Relaxed structures: PdCu3

In PdCu3, one Pd atom in 8 was replaced by Zr, Hf or Re. All runs used one cell of 32 atoms, in which the atoms and the lattice relaxed.

Zr substituting for Pd in PdCu3 (Pm-3m), 1 in 8, relaxed in r2SCAN:
{"group": "Pm-3m", "cell": {"a": 7.391}, "sites": [["Cu", "12i", 0, 0.2546, 0.2546], ["Cu", "12j", 0.2514, 0.2514, 0.5], ["Pd", "1b", 0.5, 0.5, 0.5], ["Pd", "3c", 0, 0.5, 0.5], ["Pd", "3d", 0, 0, 0.5], ["Zr", "1a", 0, 0, 0]]}

Zr substituting for Pd in PdCu3 (Pm-3m), 1 in 8, relaxed in PBEsol:
{"group": "Pm-3m", "cell": {"a": 7.354}, "sites": [["Cu", "12i", 0, 0.2543, 0.2543], ["Cu", "12j", 0.2513, 0.2513, 0.5], ["Pd", "1b", 0.5, 0.5, 0.5], ["Pd", "3c", 0, 0.5, 0.5], ["Pd", "3d", 0, 0, 0.5], ["Zr", "1a", 0, 0, 0]]}

Zr substituting for Pd in PdCu3 (Pm-3m), 1 in 8, relaxed in r2SCAN+D3(BJ)-ATM:
{"group": "Pm-3m", "cell": {"a": 7.369}, "sites": [["Cu", "12i", 0, 0.2545, 0.2545], ["Cu", "12j", 0.2514, 0.2514, 0.5], ["Pd", "1b", 0.5, 0.5, 0.5], ["Pd", "3c", 0, 0.5, 0.5], ["Pd", "3d", 0, 0, 0.5], ["Zr", "1a", 0, 0, 0]]}

Zr substituting for Pd in PdCu3 (Pm-3m), 1 in 8, relaxed in HISS:
{"group": "Pm-3m", "cell": {"a": 7.466}, "sites": [["Cu", "12i", 0, 0.2546, 0.2546], ["Cu", "12j", 0.2515, 0.2515, 0.5], ["Pd", "1b", 0.5, 0.5, 0.5], ["Pd", "3c", 0, 0.5, 0.5], ["Pd", "3d", 0, 0, 0.5], ["Zr", "1a", 0, 0, 0]]}

Zr substituting for Pd in PdCu3 (Pm-3m), 1 in 8, relaxed in HSE06:
{"group": "Pm-3m", "cell": {"a": 7.469}, "sites": [["Cu", "12i", 0, 0.2545, 0.2545], ["Cu", "12j", 0.2515, 0.2515, 0.5], ["Pd", "1b", 0.5, 0.5, 0.5], ["Pd", "3c", 0, 0.5, 0.5], ["Pd", "3d", 0, 0, 0.5], ["Zr", "1a", 0, 0, 0]]}

Hf substituting for Pd in PdCu3 (Pm-3m), 1 in 8, relaxed in r2SCAN:
{"group": "Pm-3m", "cell": {"a": 7.385}, "sites": [["Cu", "12i", 0, 0.2536, 0.2536], ["Cu", "12j", 0.2514, 0.2514, 0.5], ["Hf", "1a", 0, 0, 0], ["Pd", "1b", 0.5, 0.5, 0.5], ["Pd", "3c", 0, 0.5, 0.5], ["Pd", "3d", 0, 0, 0.5]]}

Hf substituting for Pd in PdCu3 (Pm-3m), 1 in 8, relaxed in PBEsol:
{"group": "Pm-3m", "cell": {"a": 7.348}, "sites": [["Cu", "12i", 0, 0.2535, 0.2535], ["Cu", "12j", 0.2513, 0.2513, 0.5], ["Hf", "1a", 0, 0, 0], ["Pd", "1b", 0.5, 0.5, 0.5], ["Pd", "3c", 0, 0.5, 0.5], ["Pd", "3d", 0, 0, 0.5]]}

Hf substituting for Pd in PdCu3 (Pm-3m), 1 in 8, relaxed in r2SCAN+D3(BJ)-ATM:
{"group": "Pm-3m", "cell": {"a": 7.362}, "sites": [["Cu", "12i", 0, 0.2536, 0.2536], ["Cu", "12j", 0.2514, 0.2514, 0.5], ["Hf", "1a", 0, 0, 0], ["Pd", "1b", 0.5, 0.5, 0.5], ["Pd", "3c", 0, 0.5, 0.5], ["Pd", "3d", 0, 0, 0.5]]}

Hf substituting for Pd in PdCu3 (Pm-3m), 1 in 8, relaxed in HISS:
{"group": "Pm-3m", "cell": {"a": 7.46}, "sites": [["Cu", "12i", 0, 0.2539, 0.2539], ["Cu", "12j", 0.2515, 0.2515, 0.5], ["Hf", "1a", 0, 0, 0], ["Pd", "1b", 0.5, 0.5, 0.5], ["Pd", "3c", 0, 0.5, 0.5], ["Pd", "3d", 0, 0, 0.5]]}

Hf substituting for Pd in PdCu3 (Pm-3m), 1 in 8, relaxed in HSE06:
{"group": "Pm-3m", "cell": {"a": 7.464}, "sites": [["Cu", "12i", 0, 0.2538, 0.2538], ["Cu", "12j", 0.2515, 0.2515, 0.5], ["Hf", "1a", 0, 0, 0], ["Pd", "1b", 0.5, 0.5, 0.5], ["Pd", "3c", 0, 0.5, 0.5], ["Pd", "3d", 0, 0, 0.5]]}

Re substituting for Pd in PdCu3 (Pm-3m), 1 in 8, relaxed in r2SCAN:
{"group": "Pm-3m", "cell": {"a": 7.346}, "sites": [["Cu", "12i", 0, 0.2482, 0.2482], ["Cu", "12j", 0.2508, 0.2508, 0.5], ["Pd", "1b", 0.5, 0.5, 0.5], ["Pd", "3c", 0, 0.5, 0.5], ["Pd", "3d", 0, 0, 0.5], ["Re", "1a", 0, 0, 0]]}

Re substituting for Pd in PdCu3 (Pm-3m), 1 in 8, relaxed in PBEsol:
{"group": "Pm-3m", "cell": {"a": 7.311}, "sites": [["Cu", "12i", 0, 0.2485, 0.2485], ["Cu", "12j", 0.2508, 0.2508, 0.5], ["Pd", "1b", 0.5, 0.5, 0.5], ["Pd", "3c", 0, 0.5, 0.5], ["Pd", "3d", 0, 0, 0.5], ["Re", "1a", 0, 0, 0]]}

Re substituting for Pd in PdCu3 (Pm-3m), 1 in 8, relaxed in r2SCAN+D3(BJ)-ATM:
{"group": "Pm-3m", "cell": {"a": 7.325}, "sites": [["Cu", "12i", 0, 0.2484, 0.2484], ["Cu", "12j", 0.2508, 0.2508, 0.5], ["Pd", "1b", 0.5, 0.5, 0.5], ["Pd", "3c", 0, 0.5, 0.5], ["Pd", "3d", 0, 0, 0.5], ["Re", "1a", 0, 0, 0]]}

Re substituting for Pd in PdCu3 (Pm-3m), 1 in 8, relaxed in HISS:
{"group": "Pm-3m", "cell": {"a": 7.421}, "sites": [["Cu", "12i", 0, 0.2473, 0.2473], ["Cu", "12j", 0.2506, 0.2506, 0.5], ["Pd", "1b", 0.5, 0.5, 0.5], ["Pd", "3c", 0, 0.5, 0.5], ["Pd", "3d", 0, 0, 0.5], ["Re", "1a", 0, 0, 0]]}

Re substituting for Pd in PdCu3 (Pm-3m), 1 in 8, relaxed in HSE06:
{"group": "Pm-3m", "cell": {"a": 7.424}, "sites": [["Cu", "12i", 0, 0.2475, 0.2475], ["Cu", "12j", 0.2508, 0.2508, 0.5], ["Pd", "1b", 0.5, 0.5, 0.5], ["Pd", "3c", 0, 0.5, 0.5], ["Pd", "3d", 0, 0, 0.5], ["Re", "1a", 0, 0, 0]]}
